Relaxed structures: TaN

In TaN, one N atom in 18 was replaced by C, S or Se. All runs used one cell of 36 atoms, in which the atoms and the lattice relaxed.

C substituting for N in TaN (P-6m2), 1 in 18, relaxed in r2SCAN:
{"group": "R3m", "cell": {"a": 8.828, "c": 17.295}, "sites": [["C", "3a", 0, 0, 0.8889], ["N", "3a", 0, 0, 0.0561], ["N", "3a", 0, 0, 0.2222], ["N", "3a", 0, 0, 0.3889], ["N", "3a", 0, 0, 0.5555], ["N", "3a", 0, 0, 0.7217], ["N", "18c", 0.0001, 0.334, 0.0556], ["N", "18c", 0.0001, 0.3345, 0.8889], ["Ta", "9b", 0.1109, 0.2219, 0.8059], ["Ta", "9b", 0.111, 0.222, 0.9719], ["Ta", "9b", 0.111, 0.5555, 0.8055], ["Ta", "9b", 0.1111, 0.2221, 0.6389], ["Ta", "9b", 0.1111, 0.5555, 0.1389], ["Ta", "9b", 0.1111, 0.5555, 0.9722]]}

C substituting for N in TaN (P-6m2), 1 in 18, relaxed in PBE:
{"group": "R3m", "cell": {"a": 8.869, "c": 17.373}, "sites": [["C", "3a", 0, 0, 0.8889], ["N", "3a", 0, 0, 0.056], ["N", "3a", 0, 0, 0.2222], ["N", "3a", 0, 0, 0.3889], ["N", "3a", 0, 0, 0.5555], ["N", "3a", 0, 0, 0.7218], ["N", "18c", 0, 0.3344, 0.8889], ["N", "18c", 0, 0.334, 0.0556], ["Ta", "9b", 0.1109, 0.2218, 0.8059], ["Ta", "9b", 0.111, 0.222, 0.9719], ["Ta", "9b", 0.111, 0.5555, 0.8055], ["Ta", "9b", 0.1111, 0.5555, 0.9722], ["Ta", "9b", 0.1111, 0.2221, 0.6389], ["Ta", "9b", 0.1111, 0.5555, 0.1389]]}

C substituting for N in TaN (P-6m2), 1 in 18, relaxed in r2SCAN+SOC:
{"group": "R3m", "cell": {"a": 8.825, "c": 17.288}, "sites": [["C", "3a", 0, 0, 0.2222], ["N", "3a", 0, 0, 0.055], ["N", "3a", 0, 0, 0.3894], ["N", "3a", 0, 0, 0.5555], ["N", "3a", 0, 0, 0.7223], ["N", "3a", 0, 0, 0.8889], ["N", "18c", 0.0001, 0.334, 0.3889], ["N", "18c", 0.0001, 0.3345, 0.2222], ["Ta", "9b", 0.1109, 0.2219, 0.1392], ["Ta", "9b", 0.111, 0.222, 0.3053], ["Ta", "9b", 0.111, 0.5555, 0.1389], ["Ta", "9b", 0.1111, 0.5555, 0.4722], ["Ta", "9b", 0.1111, 0.2221, 0.9722], ["Ta", "9b", 0.1111, 0.5555, 0.3056]]}

S substituting for N in TaN (P-6m2), 1 in 18, relaxed in r2SCAN:
{"group": "R3m", "cell": {"a": 8.88, "c": 17.435}, "sites": [["N", "3a", 0, 0, 0.053], ["N", "3a", 0, 0, 0.3904], ["N", "3a", 0, 0, 0.5559], ["N", "3a", 0, 0, 0.7232], ["N", "3a", 0, 0, 0.8886], ["N", "18c", 0.0006, 0.3322, 0.7222], ["N", "18c", 0.0009, 0.3314, 0.5556], ["S", "3a", 0, 0, 0.2221], ["Ta", "9b", 0.1005, 0.5502, 0.9751], ["Ta", "9b", 0.1008, 0.5504, 0.8024], ["Ta", "9b", 0.1108, 0.2216, 0.9714], ["Ta", "9b", 0.1108, 0.2217, 0.4729], ["Ta", "9b", 0.1109, 0.2218, 0.639], ["Ta", "9b", 0.111, 0.2221, 0.8058]]}

S substituting for N in TaN (P-6m2), 1 in 18, relaxed in PBE:
{"group": "R3m", "cell": {"a": 8.922, "c": 17.512}, "sites": [["N", "3a", 0, 0, 0.0531], ["N", "3a", 0, 0, 0.3903], ["N", "3a", 0, 0, 0.5559], ["N", "3a", 0, 0, 0.7233], ["N", "3a", 0, 0, 0.8886], ["N", "18c", 0.0007, 0.3322, 0.7222], ["N", "18c", 0.0009, 0.3314, 0.5556], ["S", "3a", 0, 0, 0.2221], ["Ta", "9b", 0.1005, 0.5502, 0.9751], ["Ta", "9b", 0.1008, 0.5504, 0.8024], ["Ta", "9b", 0.1108, 0.2217, 0.4729], ["Ta", "9b", 0.1108, 0.2217, 0.9714], ["Ta", "9b", 0.1109, 0.2218, 0.639], ["Ta", "9b", 0.1111, 0.2222, 0.8058]]}

S substituting for N in TaN (P-6m2), 1 in 18, relaxed in r2SCAN+SOC:
{"group": "R3m", "cell": {"a": 8.877, "c": 17.428}, "sites": [["N", "3a", 0, 0, 0.0571], ["N", "3a", 0, 0, 0.2226], ["N", "3a", 0, 0, 0.3899], ["N", "3a", 0, 0, 0.5553], ["N", "3a", 0, 0, 0.7197], ["N", "18c", 0.0006, 0.3322, 0.3889], ["N", "18c", 0.001, 0.3314, 0.2222], ["S", "3a", 0, 0, 0.8888], ["Ta", "9b", 0.1005, 0.5502, 0.6418], ["Ta", "9b", 0.1008, 0.5504, 0.4691], ["Ta", "9b", 0.1108, 0.2216, 0.638], ["Ta", "9b", 0.1108, 0.2217, 0.1396], ["Ta", "9b", 0.1109, 0.2218, 0.3056], ["Ta", "9b", 0.111, 0.2221, 0.4725]]}

Se substituting for N in TaN (P-6m2), 1 in 18, relaxed in r2SCAN:
{"group": "R3m", "cell": {"a": 8.911, "c": 17.506}, "sites": [["N", "3a", 0, 0, 0.0519], ["N", "3a", 0, 0, 0.3912], ["N", "3a", 0, 0, 0.5561], ["N", "3a", 0, 0, 0.7236], ["N", "3a", 0, 0, 0.8885], ["N", "18c", 0.0008, 0.3315, 0.7223], ["N", "18c", 0.0014, 0.3309, 0.5556], ["Se", "3a", 0, 0, 0.222], ["Ta", "9b", 0.0958, 0.5479, 0.9765], ["Ta", "9b", 0.0961, 0.5481, 0.8009], ["Ta", "9b", 0.1106, 0.2213, 0.971], ["Ta", "9b", 0.1108, 0.2215, 0.4733], ["Ta", "9b", 0.1108, 0.2217, 0.639], ["Ta", "9b", 0.111, 0.2219, 0.8059]]}

Se substituting for N in TaN (P-6m2), 1 in 18, relaxed in PBE:
{"group": "R3m", "cell": {"a": 8.954, "c": 17.585}, "sites": [["N", "3a", 0, 0, 0.0577], ["N", "3a", 0, 0, 0.2228], ["N", "3a", 0, 0, 0.3903], ["N", "3a", 0, 0, 0.5552], ["N", "3a", 0, 0, 0.7186], ["N", "18c", 0.0009, 0.3315, 0.3889], ["N", "18c", 0.0014, 0.3309, 0.2223], ["Se", "3a", 0, 0, 0.8887], ["Ta", "9b", 0.0956, 0.5478, 0.6432], ["Ta", "9b", 0.096, 0.548, 0.4675], ["Ta", "9b", 0.1107, 0.2214, 0.6377], ["Ta", "9b", 0.1107, 0.2215, 0.1399], ["Ta", "9b", 0.1108, 0.2217, 0.3057], ["Ta", "9b", 0.111, 0.222, 0.4726]]}

Se substituting for N in TaN (P-6m2), 1 in 18, relaxed in r2SCAN+SOC:
{"group": "R3m", "cell": {"a": 8.908, "c": 17.499}, "sites": [["N", "3a", 0, 0, 0.0519], ["N", "3a", 0, 0, 0.3912], ["N", "3a", 0, 0, 0.5561], ["N", "3a", 0, 0, 0.7236], ["N", "3a", 0, 0, 0.8885], ["N", "18c", 0.0008, 0.3315, 0.7223], ["N", "18c", 0.0015, 0.3309, 0.5556], ["Se", "3a", 0, 0, 0.222], ["Ta", "9b", 0.0958, 0.5479, 0.9765], ["Ta", "9b", 0.0961, 0.5481, 0.8009], ["Ta", "9b", 0.1106, 0.2213, 0.971], ["Ta", "9b", 0.1108, 0.2215, 0.4733], ["Ta", "9b", 0.1108, 0.2217, 0.639], ["Ta", "9b", 0.111, 0.2219, 0.8059]]}
